Relaxed structures: Au8Ge

Films of Au8Ge with (110) faces were cut to different thicknesses. Each has the bulk's composition, and bare surfaces. The in-plane lattice was held at the bulk's, and all atoms relaxed.

Au8Ge (I4/mmm), relaxed in r2SCAN:
{"group": "I4/mmm", "cell": {"a": 8.788, "c": 4.106}, "sites": [["Au", "8h", 0.1658, 0.1658, 0.5], ["Au", "8i", 0, 0.3329, 0], ["Ge", "2a", 0, 0, 0]]}

Au8Ge (I4/mmm), relaxed in PBEsol:
{"group": "I4/mmm", "cell": {"a": 8.711, "c": 4.059}, "sites": [["Au", "8h", 0.1659, 0.1659, 0.5], ["Au", "8i", 0, 0.3329, 0], ["Ge", "2a", 0, 0, 0]]}

The (110) surface of Au8Ge (I4/mmm), 6.2 Å film, relaxed in r2SCAN:
9
Lattice="6.5449 -0.0051 0 -1.2847 3.8995 0 0 0 17.1004" pbc="T T F"
Au 0 0 6.497
Au 3.978 1.311 6.554
Au 1.282 2.584 6.554
Au 1.969 0.649 8.55
Ge -0.642 1.95 8.55
Au 3.291 3.246 8.55
Au 3.978 1.311 10.546
Au 1.282 2.584 10.546
Au 0 0 10.604

The (110) surface of Au8Ge (I4/mmm), 6.2 Å film, relaxed in PBEsol:
9
Lattice="6.4851 0.0001 0 -1.27 3.8547 0 0 0 17.1004" pbc="T T F"
Au 0 0 6.52
Au 3.928 1.294 6.571
Au 1.287 2.561 6.571
Au 1.947 0.641 8.55
Ge -0.635 1.927 8.55
Au 3.268 3.213 8.55
Au 3.928 1.294 10.529
Au 1.287 2.561 10.529
Au 0 0 10.58

The (110) surface of Au8Ge (I4/mmm), 12.3 Å film, relaxed in r2SCAN:
18
Lattice="6.5449 -0.0051 0 -1.2847 3.8995 0 0 0 23.2598" pbc="T T F"
Au 0 0 6.412
Au 3.912 1.289 6.517
Au 1.348 2.605 6.517
Ge -0.642 1.95 8.134
Au 1.962 0.646 8.611
Au 3.298 3.248 8.611
Au 0 0 10.555
Au 3.973 1.309 10.619
Au 1.287 2.586 10.619
Au 1.93 0.636 12.641
Au 3.33 3.259 12.641
Au -0.642 1.95 12.705
Au 3.941 1.298 14.648
Au 1.319 2.596 14.648
Ge 0 0 15.126
Au 1.99 0.656 16.743
Au 3.27 3.239 16.743
Au -0.642 1.95 16.848

The (110) surface of Au8Ge (I4/mmm), 12.3 Å film, relaxed in PBEsol:
18
Lattice="6.4851 0.0001 0 -1.27 3.8547 0 0 0 23.2598" pbc="T T F"
Au 0 0 6.516
Au 3.901 1.285 6.585
Au 1.314 2.57 6.585
Ge -0.635 1.927 8.343
Au 1.952 0.643 8.621
Au 3.263 3.212 8.621
Au 0 0 10.558
Au 3.931 1.295 10.625
Au 1.284 2.56 10.625
Au 1.919 0.632 12.635
Au 3.296 3.222 12.635
Au -0.635 1.927 12.701
Au 3.898 1.284 14.639
Au 1.317 2.571 14.639
Ge 0 0 14.917
Au 1.949 0.642 16.674
Au -0.635 1.927 16.744
Au 3.266 3.213 16.674

The (110) surface of Au8Ge (I4/mmm), 18.5 Å film, relaxed in r2SCAN:
27
Lattice="6.5449 -0.0051 0 -1.2847 3.8995 0 0 0 29.4192" pbc="T T F"
Au 0 0 6.383
Au 3.913 1.289 6.474
Au 1.347 2.605 6.474
Ge -0.642 1.95 8.121
Au 1.953 0.643 8.566
Au 3.307 3.251 8.566
Au 0 0 10.55
Au 3.961 1.305 10.577
Au 1.299 2.589 10.577
Au 1.953 0.643 12.632
Au 3.307 3.251 12.632
Au -0.642 1.95 12.685
Ge 0 0 14.71
Au 3.918 1.291 14.71
Au 1.342 2.604 14.71
Au -0.642 1.95 16.735
Au 1.953 0.643 16.787
Au 3.307 3.251 16.787
Au 3.961 1.305 18.842
Au 1.299 2.589 18.842
Au 0 0 18.869
Au 1.953 0.643 20.853
Au 3.307 3.251 20.853
Ge -0.642 1.95 21.298
Au 3.913 1.289 22.945
Au 1.347 2.605 22.945
Au 0 0 23.036

The (110) surface of Au8Ge (I4/mmm), 18.5 Å film, relaxed in PBEsol:
27
Lattice="6.4851 0.0001 0 -1.27 3.8547 0 0 0 29.4192" pbc="T T F"
Au 0 0 6.514
Au 3.9 1.285 6.574
Au 1.316 2.57 6.574
Ge -0.635 1.927 8.357
Au 1.947 0.642 8.606
Au 3.268 3.213 8.606
Au 0 0 10.572
Au 3.92 1.292 10.617
Au 1.295 2.563 10.617
Au 1.937 0.638 12.655
Au -0.635 1.927 12.692
Au 3.278 3.217 12.655
Ge 0 0 14.71
Au 3.892 1.282 14.71
Au 1.323 2.573 14.71
Au -0.635 1.927 16.728
Au 1.937 0.638 16.764
Au 3.278 3.217 16.764
Au 0 0 18.847
Au 3.92 1.292 18.802
Au 1.295 2.563 18.802
Au 1.947 0.642 20.813
Au 3.268 3.213 20.813
Ge -0.635 1.927 21.062
Au 3.9 1.285 22.845
Au 1.316 2.57 22.845
Au 0 0 22.905
